Relaxed structures: Li2TaNbO6

Biaxial strain was applied to Li2TaNbO6 in the (0001) plane. Positive strain is tensile. The atoms and the rest of the lattice relaxed, so that the only stress is the imposed one.

Li2TaNbO6 (R3), -0.5% biaxial strain in the (0001) plane, relaxed in PBEsol (VASP):
{"group": "R3", "cell": {"a": 5.175, "c": 14.209}, "sites": [["Li", "3a", 0, 0, 0.355], ["Li", "3a", 0, 0, 0.6407], ["Nb", "3a", 0, 0, 0.1462], ["O", "9b", 0.0174, 0.6393, 0.4228], ["O", "9b", 0.0447, 0.3514, 0.912], ["Ta", "3a", 0, 0, 0.8536]]}

Li2TaNbO6 (R3), -1% biaxial strain in the (0001) plane, relaxed in PBEsol (VASP):
{"group": "R3", "cell": {"a": 5.149, "c": 14.235}, "sites": [["Li", "3a", 0, 0, 0.3588], ["Li", "3a", 0, 0, 0.6454], ["Nb", "3a", 0, 0, 0.8539], ["O", "9b", 0.0187, 0.3768, 0.4213], ["O", "9b", 0.0435, 0.6922, 0.9106], ["Ta", "3a", 0, 0, 0.1462]]}

Li2TaNbO6 (R3), -1.5% biaxial strain in the (0001) plane, relaxed in PBEsol (VASP):
{"group": "R3", "cell": {"a": 5.123, "c": 14.263}, "sites": [["Li", "3a", 0, 0, 0.3542], ["Li", "3a", 0, 0, 0.6417], ["Nb", "3a", 0, 0, 0.1459], ["O", "9b", 0.0186, 0.643, 0.4227], ["O", "9b", 0.0423, 0.3527, 0.912], ["Ta", "3a", 0, 0, 0.854]]}

Li2TaNbO6 (R3), -1.5% biaxial strain in the (0001) plane, other dimensions held, relaxed in PBEsol (VASP):
{"group": "R3", "cell": {"a": 5.123, "c": 14.185}, "sites": [["Li", "3a", 0, 0, 0.3544], ["Li", "3a", 0, 0, 0.6417], ["Nb", "3a", 0, 0, 0.1457], ["O", "9b", 0.0187, 0.6433, 0.4224], ["O", "9b", 0.0422, 0.3528, 0.9123], ["Ta", "3a", 0, 0, 0.8541]]}
